Crystal record: Sn2Si9Ge (Fmm2)

This crystal was modelled from Si (I4/mmm) by replacing 25% of the Si by Sn in an ordered pattern, then replacing 33.3% of the Sn by Ge in an ordered pattern.

Structure relaxed by r2SCAN in our DFT code. Also run on that structure: the hybrid HSE06 (VASP). Relaxed separately: the machine-learned potential PET-MAD-S 1.6.

Computing times, on virtual CPUs of a shared Intel Xeon (Granite Rapids) server
Method | k-points | One run
r2SCAN (our DFT code) | 5×5×5 | 3.3 min on 1 CPU
r2SCAN (GPAW) | 5×5×5 | not given
r2SCAN (our DFT code, second run) | 5×5×5 | 83 s on 1 CPU
HSE06 (VASP) | 3×3×3 | not given
PET-MAD-S 1.6 | n/a | under 1 s on 1 CPU
One run is the wall time to compute the 12-atom cell from scratch, at fixed geometry with those k-points, plus any analysis of its bands, orbitals and charges, which differs between methods.

The crystal is orthorhombic (Fmm2). Its primitive cell in POSCAR format:
Sn2Si9Ge
1.0
-6.9042 -0.1274 0
-0.1274 -6.9042 0
-3.3884 3.3884 5.9727
Ge Sn Si
1 2 9
Direct
0.8206 0.8206 0
0.1473 0.4887 0.3414
0.4887 0.1473 0.6586
0.5149 0.8253 0.3104
0.8253 0.5149 0.6896
0.1635 0.1635 0
0.5311 0.4898 0.3297
0.8608 0.1601 0.6703
0.1761 0.8219 0
0.1601 0.8608 0.3297
0.4898 0.5311 0.6703
0.8219 0.1761 0

At 0 K, r2SCAN finds no imaginary vibration at the zone centre. In r2SCAN it is unstable against its elements.

Band gap (eV): r2SCAN gives 0.37, HSE06 gives 0.71
Formation energy (eV/atom): r2SCAN gives 0.183, PET-MAD-S 1.6 gives 0.193
Volume per atom (Å³): r2SCAN gives 23.72, PET-MAD-S 1.6 gives 23.78
Bulk modulus (GPa): r2SCAN gives 75, PET-MAD-S 1.6 gives 71

In r2SCAN the gap is indirect; the valence edge is mainly Si p. The tight-binding model GFN1-xTB has no result, as it failed a test of convergence.